Relaxed structures: Ga3NPAs

In Ga3NPAs, one P atom in 4 was replaced by Si, Ge or Te. All runs used one cell of 24 atoms, in which the atoms and the lattice relaxed.

Si substituting for P in Ga3NPAs (P3m1), 1 in 4, relaxed in LDA (VASP):
{"group": "P3m1", "cell": {"a": 7.28, "c": 9.143}, "sites": [["As", "1c", "2/3", "1/3", 0.765], ["As", "3d", 0.1677, 0.3355, 0.7693], ["Ga", "1a", 0, 0, 0.6601], ["Ga", "1b", "1/3", "2/3", 0.3064], ["Ga", "1c", "2/3", "1/3", 0.0311], ["Ga", "3d", 0.0002, 0.5001, 0.6537], ["Ga", "3d", 0.1683, 0.3365, 0.0347], ["Ga", "3d", 0.3314, 0.1657, 0.2991], ["N", "1b", "1/3", "2/3", 0.0938], ["N", "3d", 0.3379, 0.169, 0.087], ["P", "3d", 0.5011, 0.0022, 0.4015], ["Si", "1a", 0, 0, 0.4075]]}

Ge substituting for P in Ga3NPAs (P3m1), 1 in 4, relaxed in LDA (VASP):
{"group": "P3m1", "cell": {"a": 7.294, "c": 9.15}, "sites": [["As", "1c", "2/3", "1/3", 0.764], ["As", "3d", 0.1684, 0.3369, 0.7695], ["Ga", "1a", 0, 0, 0.6646], ["Ga", "1b", "1/3", "2/3", 0.3061], ["Ga", "1c", "2/3", "1/3", 0.0297], ["Ga", "3d", 0.1687, 0.3373, 0.0345], ["Ga", "3d", 0.335, 0.1675, 0.2979], ["Ga", "3d", 0.5, 0, 0.6541], ["Ge", "1a", 0, 0, 0.4092], ["N", "1b", "1/3", "2/3", 0.094], ["N", "3d", 0.3385, 0.1693, 0.0864], ["P", "3d", 0.5008, 0.0015, 0.4017]]}

Te substituting for P in Ga3NPAs (P3m1), 1 in 4, relaxed in LDA (VASP):
{"group": "P3m1", "cell": {"a": 7.43, "c": 9.152}, "sites": [["As", "1c", "2/3", "1/3", 0.7615], ["As", "3d", 0.1737, 0.3473, 0.7682], ["Ga", "1a", 0, 0, 0.7025], ["Ga", "1b", "1/3", "2/3", 0.3013], ["Ga", "1c", "2/3", "1/3", 0.0281], ["Ga", "3d", 0.1701, 0.3401, 0.0358], ["Ga", "3d", 0.3586, 0.1793, 0.2917], ["Ga", "3d", 0.5019, 0.0037, 0.6546], ["N", "1b", "1/3", "2/3", 0.0915], ["N", "3d", 0.3366, 0.1683, 0.0837], ["P", "3d", 0.0018, 0.5009, 0.3992], ["Te", "1a", 0, 0, 0.4157]]}
